Cd3HgZnSe5 (Cm)

This crystal was modelled from Cd3HgZnTe5 (Cm; itself made from CdTe by substitution) by replacing Te by Se.

Structure relaxed by PBEsol in a DFT program. Also run on that structure: the hybrid HSE06. Relaxed separately: the machine-learned potential MACE-MPA-0.

Computing times, on virtual CPUs of a shared Intel Xeon (Granite Rapids) server
Method | k-points | One run
PBEsol | 6×4×6 | 5 min on 1 CPU
r2SCAN | 6×4×6 | 2.5 min on 2 CPUs
HSE06 | 3×3×3 | 6.1 min on 2 CPUs
MACE-MPA-0 | n/a | 1.4 s on 1 CPU
One run is the wall time to compute the 10-atom cell from scratch, at fixed geometry with those k-points, plus any analysis of its bands, orbitals and charges, which differs between methods.

Spin-orbit coupling is left out of the properties listed below, though the crystal holds Hg.

Band gap (eV): PBEsol gives 0.19, HSE06 gives 1.23
Formation energy (eV/atom): PBEsol gives −0.507, MACE-MPA-0 gives −0.562
Volume per atom (Å³): PBEsol gives 27.00, MACE-MPA-0 gives 28.97
Bulk modulus (GPa): PBEsol gives 54, MACE-MPA-0 gives 42
Shear modulus (GPa): PBEsol gives 17, MACE-MPA-0 gives 14
Debye temperature from elasticity (K): PBEsol gives 186, MACE-MPA-0 gives 173

The PBEsol gap is so narrow that the bands may be crossed or inverted. The force field Stillinger-Weber disagrees on the Debye temperature from elasticity, giving 236 K.

At 0 K, PBEsol finds no imaginary vibration at the zone centre.

Monoclinic, Cm (No. 8), with a = 22.064 Å, b = 4.234 Å, c = 6.007 Å, β = 105.8°
Zn 2a (0.8003, 0, 0.802)
Cd 2a (0.9967, 0, 0.995), 2a (0.3953, 0, 0.397), 2a (0.2046, 0, 0.207)
Se 2a (0.4988, 0, 0.740), 2a (0.8934, 0, 0.134), 2a (0.3000, 0, 0.584), 2a (0.7073, 0, 0.950), 2a (0.1003, 0, 0.337)
Hg 2a (0.6033, 0, 0.604)

Zn has 4 Se at 2.44 to 2.49 Å; Cd has 4 Se at 2.62 to 2.64 Å; Hg has 4 Se at 2.64 to 2.65 Å.